Monoclinic Hf5TiMo2C4N4 from first principles

This crystal was modelled from Ti3MoC2N2 (Imm2; itself made from TiN by substitution) by replacing 83.3% of the Ti by Hf in an ordered pattern.

VASP relaxed the cell in r2SCAN, with PBE PAW potentials (C, N, Ti_sv, Mo_sv, Hf_pv), a 520 eV cutoff, Gaussian smearing of 0.1 eV. A copy was also relaxed with PBEsol (GPAW) and the machine-learned potential PET-OMAD-S.

Computing times, on virtual CPUs of a shared Intel Xeon server
Method | k-points | One run
r2SCAN (VASP) | 6×6×5 | not given
r2SCAN (GPAW) | 6×6×5 | 12 min on 8 CPUs
PBEsol (GPAW) | 6×6×5 | 6.7 min on 8 CPUs
PET-OMAD-S | n/a | under 1 s on 1 CPU
One run is the wall time to compute the 16-atom cell from scratch, at fixed geometry with those k-points, plus any analysis of its bands, orbitals and charges, which differs between methods.

The formation energy's elemental references include diamond-cubic C. The density of states is a broadened average over interpolated bands, and can be 20% or more from the value at the Fermi level itself.

The crystal is monoclinic (C2). Its primitive cell in POSCAR format:
Hf5TiMo2C4N4
1.0
-2.2495 2.2265 -4.5233
2.2495 -2.2265 -4.5233
-4.5014 -4.4553 0
C N Hf Ti Mo
4 4 5 1 2
Direct
0.2498 0.2498 0
0.7519 0.7519 0.5
0.2446 0.7515 0.746
0.7515 0.2446 0.254
0.7514 0.7514 0
0.2476 0.2476 0.5
0.7597 0.2533 0.7474
0.2533 0.7597 0.2526
0.0044 0.0044 0
0.5002 0.5002 0.5
0.5005 0.5005 0
0.0061 0.5068 0.7482
0.5068 0.0061 0.2518
0.0039 0.0039 0.5
0.4984 0.9698 0.7364
0.9698 0.4984 0.2636

At 0 K, PET-OMAD-S finds no imaginary vibration in a supercell of 64 atoms. Its r2SCAN energy of mixing from Ti3MoC2N2 and Hf3MoC2N2 in the Imm2 structure is +14 meV/atom.

Property | r2SCAN | PBEsol | PET-OMAD-S
Formation energy (eV/atom) | −1.269 | −1.150 | −1.181
Volume per atom (Å³) | 11.33 | 11.16 | 11.11
Bulk modulus (GPa) | n/a | n/a | 250
Density of states within 0.4 eV of E_F (states/eV per atom) | 0.29 | 0.34 | n/a

It has no band gap in r2SCAN.